Relaxed structures: ZnGeP2

One point defect at a time was put into ZnGeP2: P vacancy; P-on-Ge antisite; Zn-on-Ge antisite. The perfect cell has 32 atoms. Its lattice was held, and the atoms relaxed.

A neutral P vacancy in ZnGeP2 (I-42d), 32-atom cell, spin-polarized, relaxed in PBE (GPAW):
{"group": "C2", "cell": {"a": 11.009, "b": 11.009, "c": 12.171, "beta": 116.89}, "sites": [["Ge", "4c", 0.0511, 0.6728, 0.3889], ["Ge", "4c", 0.0587, 0.4435, 0.8748], ["Ge", "4c", 0.0633, 0.9394, 0.8741], ["Ge", "4c", 0.0655, 0.1887, 0.3789], ["P", "2a", 0, 0.3163, 0], ["P", "2a", 0, 0.8176, 0], ["P", "2b", 0, 0.0635, 0.5], ["P", "4c", 0.1177, 0.8133, 0.746], ["P", "4c", 0.1184, 0.3141, 0.7504], ["P", "4c", 0.123, 0.5689, 0.2521], ["P", "4c", 0.1242, 0.0672, 0.2491], ["P", "4c", 0.2425, 0.8075, 0.5014], ["P", "4c", 0.2498, 0.5641, 0.9996], ["Zn", "4c", 0.1873, 0.6908, 0.1251], ["Zn", "4c", 0.1912, 0.9403, 0.6303], ["Zn", "4c", 0.1914, 0.1944, 0.1259], ["Zn", "4c", 0.219, 0.414, 0.6443]]}

A neutral P-on-Ge antisite in ZnGeP2 (I-42d), 32-atom cell, relaxed in PBE (GPAW):
{"group": "I-4", "cell": {"a": 7.784, "c": 21.71}, "sites": [["Ge", "2b", 0, 0, 0.5], ["Ge", "2c", 0, 0.5, 0.25], ["Ge", "2d", 0, 0.5, 0.75], ["Ge", "8g", 0.2486, 0.2501, 0.1245], ["P", "2a", 0, 0, 0], ["P", "8g", 0.0002, 0.7473, 0.3131], ["P", "8g", 0.0017, 0.2479, 0.5627], ["P", "8g", 0.0019, 0.2466, 0.0601], ["P", "8g", 0.0019, 0.7497, 0.8124], ["Zn", "4e", 0, 0, 0.2509], ["Zn", "4f", 0, 0.5, 0.5012], ["Zn", "8g", 0.2482, 0.2487, 0.8757]]}

A neutral Zn-on-Ge antisite in ZnGeP2 (I-42d), 32-atom cell, relaxed in PBE (GPAW):
{"group": "I-4", "cell": {"a": 7.784, "c": 21.71}, "sites": [["Ge", "2b", 0, 0, 0.5], ["Ge", "2c", 0, 0.5, 0.25], ["Ge", "2d", 0, 0.5, 0.75], ["Ge", "8g", 0.2463, 0.747, 0.3755], ["P", "8g", 0.0004, 0.2477, 0.0635], ["P", "8g", 0.0012, 0.7523, 0.3108], ["P", "8g", 0.0018, 0.249, 0.5623], ["P", "8g", 0.0019, 0.747, 0.8137], ["Zn", "2a", 0, 0, 0], ["Zn", "4e", 0, 0, 0.2472], ["Zn", "4f", 0, 0.5, 0.0015], ["Zn", "8g", 0.2466, 0.2511, 0.375]]}
